Relaxed structures: MgZn3S2Te2

In MgZn3S2Te2, every Zn atom was replaced by Cu or Hg. Each began in the structure of MgZn3S2Te2, and the atoms and the lattice relaxed within its symmetry.

MgZn3S2Te2 (R3m), relaxed in r2SCAN:
{"group": "R3m", "cell": {"a": 4.132, "c": 40.22}, "sites": [["Mg", "3a", 0, 0, 0.2494], ["S", "3a", 0, 0, 0.3105], ["S", "3a", 0, 0, 0.5652], ["Te", "3a", 0, 0, 0.0589], ["Te", "3a", 0, 0, 0.8154], ["Zn", "3a", 0, 0, 0.5072], ["Zn", "3a", 0, 0, 0.7502], ["Zn", "3a", 0, 0, 0.9932]]}

MgZn3S2Te2 (R3m), relaxed in PBEsol:
{"group": "R3m", "cell": {"a": 4.107, "c": 39.958}, "sites": [["Mg", "3a", 0, 0, 0.2494], ["S", "3a", 0, 0, 0.3109], ["S", "3a", 0, 0, 0.565], ["Te", "3a", 0, 0, 0.0589], ["Te", "3a", 0, 0, 0.8153], ["Zn", "3a", 0, 0, 0.5071], ["Zn", "3a", 0, 0, 0.7501], ["Zn", "3a", 0, 0, 0.9932]]}

MgCu3S2Te2 (R3m), relaxed in PBEsol:
{"group": "R3m", "cell": {"a": 3.89, "c": 39.494}, "sites": [["Cu", "3a", 0, 0, 0.5084], ["Cu", "3a", 0, 0, 0.7498], ["Cu", "3a", 0, 0, 0.9907], ["Mg", "3a", 0, 0, 0.2532], ["S", "3a", 0, 0, 0.3154], ["S", "3a", 0, 0, 0.5641], ["Te", "3a", 0, 0, 0.0563], ["Te", "3a", 0, 0, 0.8121]]}

MgHg3S2Te2 (R3m), relaxed in r2SCAN:
{"group": "R3m", "cell": {"a": 4.378, "c": 42.873}, "sites": [["Hg", "3a", 0, 0, 0.5103], ["Hg", "3a", 0, 0, 0.7506], ["Hg", "3a", 0, 0, 0.9903], ["Mg", "3a", 0, 0, 0.2497], ["S", "3a", 0, 0, 0.3067], ["S", "3a", 0, 0, 0.5699], ["Te", "3a", 0, 0, 0.0566], ["Te", "3a", 0, 0, 0.8159]]}

MgHg3S2Te2 (R3m), relaxed in PBEsol:
{"group": "R3m", "cell": {"a": 4.35, "c": 42.406}, "sites": [["Hg", "3a", 0, 0, 0.01], ["Hg", "3a", 0, 0, 0.2495], ["Hg", "3a", 0, 0, 0.4898], ["Mg", "3a", 0, 0, 0.7505], ["S", "3a", 0, 0, 0.43], ["S", "3a", 0, 0, 0.6928], ["Te", "3a", 0, 0, 0.184], ["Te", "3a", 0, 0, 0.9433]]}
